Relaxed structures: CsYbBr3

In CsYbBr3, one Br atom in 24 was replaced by S or I. All runs used one cell of 40 atoms, in which the atoms and the lattice relaxed.

CsYbBr3 (Pm-3m), relaxed in SOGGA11 (VASP):
{"group": "Pm-3m", "cell": {"a": 6.143}, "sites": [["Br", "3c", 0, 0.5, 0.5], ["Cs", "1a", 0, 0, 0], ["Yb", "1b", 0.5, 0.5, 0.5]]}

CsYbBr3 (Pm-3m), relaxed in r2SCAN+D3(BJ)+SOC (our DFT code):
{"group": "Pm-3m", "cell": {"a": 5.661}, "sites": [["Br", "3c", 0, 0.5, 0.5], ["Cs", "1a", 0, 0, 0], ["Yb", "1b", 0.5, 0.5, 0.5]]}

CsYbBr3 (Pm-3m), relaxed in HSEsol (VASP):
{"group": "Pm-3m", "cell": {"a": 5.578}, "sites": [["Br", "3c", 0, 0.5, 0.5], ["Cs", "1a", 0, 0, 0], ["Yb", "1b", 0.5, 0.5, 0.5]]}

I substituting for Br in CsYbBr3 (Pm-3m), 1 in 24, relaxed in HSE06 (our DFT code) (doubtful):
{"group": "P4/mmm", "cell": {"a": 11.575, "c": 11.712}, "sites": [["Br", "1b", 0, 0, 0.5], ["Br", "1c", 0.5, 0.5, 0], ["Br", "1d", 0.5, 0.5, 0.5], ["Br", "2e", 0, 0.5, 0.5], ["Br", "2f", 0, 0.5, 0], ["Br", "8s", 0, 0.2504, 0.2563], ["Br", "8t", 0.2503, 0.5, 0.248], ["Cs", "4j", 0.2538, 0.2538, 0], ["Cs", "4k", 0.25, 0.25, 0.5], ["I", "1a", 0, 0, 0], ["Yb", "2g", 0, 0, 0.2595], ["Yb", "2h", 0.5, 0.5, 0.2503], ["Yb", "4i", 0, 0.5, 0.2505]]}

I substituting for Br in CsYbBr3 (Pm-3m), 1 in 24, relaxed in PBEsol (our DFT code):
{"group": "P4/mmm", "cell": {"a": 11.266, "c": 11.393}, "sites": [["Br", "1b", 0, 0, 0.5], ["Br", "1c", 0.5, 0.5, 0], ["Br", "1d", 0.5, 0.5, 0.5], ["Br", "2e", 0, 0.5, 0.5], ["Br", "2f", 0, 0.5, 0], ["Br", "8s", 0, 0.2503, 0.2554], ["Br", "8t", 0.2502, 0.5, 0.2492], ["Cs", "4j", 0.2528, 0.2528, 0], ["Cs", "4k", 0.251, 0.251, 0.5], ["I", "1a", 0, 0, 0], ["Yb", "2g", 0, 0, 0.2594], ["Yb", "2h", 0.5, 0.5, 0.2501], ["Yb", "4i", 0, 0.5, 0.2505]]}

I substituting for Br in CsYbBr3 (Pm-3m), 1 in 24, relaxed in r2SCAN (our DFT code):
{"group": "P4/mmm", "cell": {"a": 11.414, "c": 11.544}, "sites": [["Br", "1b", 0, 0, 0.5], ["Br", "1c", 0.5, 0.5, 0], ["Br", "1d", 0.5, 0.5, 0.5], ["Br", "2e", 0, 0.5, 0.5], ["Br", "2f", 0, 0.5, 0], ["Br", "8s", 0, 0.2504, 0.256], ["Br", "8t", 0.2502, 0.5, 0.2488], ["Cs", "4j", 0.2533, 0.2533, 0], ["Cs", "4k", 0.2507, 0.2507, 0.5], ["I", "1a", 0, 0, 0], ["Yb", "2g", 0, 0, 0.2595], ["Yb", "2h", 0.5, 0.5, 0.2502], ["Yb", "4i", 0, 0.5, 0.2505]]}

I substituting for Br in CsYbBr3 (Pm-3m), 1 in 24, relaxed in SOGGA11 (VASP):
{"group": "P4/mmm", "cell": {"a": 12.27, "c": 12.449}, "sites": [["Br", "1b", 0, 0, 0.5], ["Br", "1c", 0.5, 0.5, 0], ["Br", "1d", 0.5, 0.5, 0.5], ["Br", "2e", 0, 0.5, 0.5], ["Br", "2f", 0, 0.5, 0], ["Br", "8s", 0, 0.2509, 0.2545], ["Br", "8t", 0.2506, 0.5, 0.25], ["Cs", "4j", 0.2524, 0.2524, 0], ["Cs", "4k", 0.2516, 0.2516, 0.5], ["I", "1a", 0, 0, 0], ["Yb", "2g", 0, 0, 0.2602], ["Yb", "2h", 0.5, 0.5, 0.2503], ["Yb", "4i", 0, 0.5, 0.2515]]}

I substituting for Br in CsYbBr3 (Pm-3m), 1 in 24, relaxed in r2SCAN+D3(BJ)+SOC (our DFT code):
{"group": "P4/mmm", "cell": {"a": 11.321, "c": 11.447}, "sites": [["Br", "1b", 0, 0, 0.5], ["Br", "1c", 0.5, 0.5, 0], ["Br", "1d", 0.5, 0.5, 0.5], ["Br", "2e", 0, 0.5, 0.5], ["Br", "2f", 0, 0.5, 0], ["Br", "8s", 0, 0.2504, 0.2557], ["Br", "8t", 0.2502, 0.5, 0.2491], ["Cs", "4j", 0.2531, 0.2531, 0], ["Cs", "4k", 0.2509, 0.2509, 0.5], ["I", "1a", 0, 0, 0], ["Yb", "2g", 0, 0, 0.2594], ["Yb", "2h", 0.5, 0.5, 0.2501], ["Yb", "4i", 0, 0.5, 0.2504]]}

I substituting for Br in CsYbBr3 (Pm-3m), 1 in 24, relaxed in HSEsol (VASP):
{"group": "P4/mmm", "cell": {"a": 11.154, "c": 11.289}, "sites": [["Br", "1b", 0, 0, 0.5], ["Br", "1c", 0.5, 0.5, 0], ["Br", "1d", 0.5, 0.5, 0.5], ["Br", "2e", 0, 0.5, 0.5], ["Br", "2f", 0, 0.5, 0], ["Br", "8s", 0, 0.2504, 0.2554], ["Br", "8t", 0.2502, 0.5, 0.2496], ["Cs", "4j", 0.2528, 0.2528, 0], ["Cs", "4k", 0.2513, 0.2513, 0.5], ["I", "1a", 0, 0, 0], ["Yb", "2g", 0, 0, 0.2601], ["Yb", "2h", 0.5, 0.5, 0.2501], ["Yb", "4i", 0, 0.5, 0.2505]]}
